Crystal record: YPt2Cu (I4/mmm)

The starting structure is a calculated one from the Alexandria database (agm002268900).

Structure relaxed by r2SCAN in our DFT code. Relaxed separately: PBEsol (our DFT code).

Computing times, on virtual CPUs of a shared AMD EPYC server
Method | k-points | One run
r2SCAN (our DFT code) | 12×12×12 | 65 s on 1 CPU
PBEsol (our DFT code) | 12×12×12 | 28 s on 1 CPU
r2SCAN+SOC (our DFT code) | 12×12×12 | 66 s on 2 CPUs
HSE06 (our DFT code) | 10×10×10 | 34 s on 8 CPUs
M06-SX (VASP) | 10×10×10 | not given
RPA@r2SCAN (VASP) | n/a | not given
One run is the wall time to compute the 4-atom cell from scratch, at fixed geometry with those k-points, plus any analysis of its bands, orbitals and charges, which differs between methods. M06-SX (VASP) takes its exact exchange from every second k-point along each axis. The RPA's time for a cell covers about twenty starts of its program, on the primitive cell and several k-meshes, which count as one run.

The plasma energy is the unscreened one, from the bands' slopes on the Fermi surface, which was sampled on a fine grid of its own, and not on the k-mesh. It is not the plasmon's energy, which is shifted by transitions between bands. Among metals that have been measured, Drude fits to optical data mostly come within 10% of such values for simple and noble metals. They are up to about 40% lower for transition metals and their compounds, and lower still for strongly correlated ones. The mean over directions is a root mean square. Spin-orbit coupling can matter with Pt: in tests on metals with 5d elements, it lowered the plasma energy by 5% typically and 17% at most. The resistivity is only the part that phonons cause in a perfect, ordered crystal, by the Boltzmann equation with harmonic phonons and no thermal expansion. In tests, half of 74 compounds measured 1.1 to 2 times r2SCAN's value, or 1.2 to 2.1 times PBEsol's, in part from their defects. A quarter measured more, carbides often several times as much, and a few about a third less than was computed. Spin-orbit coupling is left out, and can matter with Pt: in tests with Ta, W, Re, Ir and Pt, leaving it out put the resistivity 4 to 36% low. The mean over directions is the inverse of the mean conductivity, and is near a polycrystal's value.

The crystal is tetragonal (I4/mmm). Its primitive cell in fractional coordinates:
a, b, c = 4.922, 4.922, 4.922 Å; α, β, γ = 130.31°, 130.31°, 72.91°
Cu 0.5 0.5 0
Y 0 0 0
Pt 0.75 0.25 0.5
Pt 0.25 0.75 0.5

Property | Method and value
Formation energy (eV/atom) | r2SCAN gives −0.811, PBEsol gives −0.736
Volume per atom (Å³) | r2SCAN gives 16.93, PBEsol gives 16.49
Resistivity from phonons at 300 K (mean over directions), in μΩ cm | r2SCAN gives 10.3, PBEsol gives 9.9
Drude plasma energy (mean over directions), in eV | r2SCAN gives 5.06, PBEsol gives 4.93

It has no band gap in r2SCAN. It has none in HSE06 or M06-SX either.

At 0 K, r2SCAN finds no imaginary vibration in a supercell of 256 atoms. The RPA's numerical error is about 5 meV per atom in a crystal with a clear gap and 15 in one without, or at times three times that, so it doesn't resolve smaller differences. In RPA@r2SCAN (VASP), at the r2SCAN geometry, this crystal's formation energy from the elements is −0.838 eV/atom.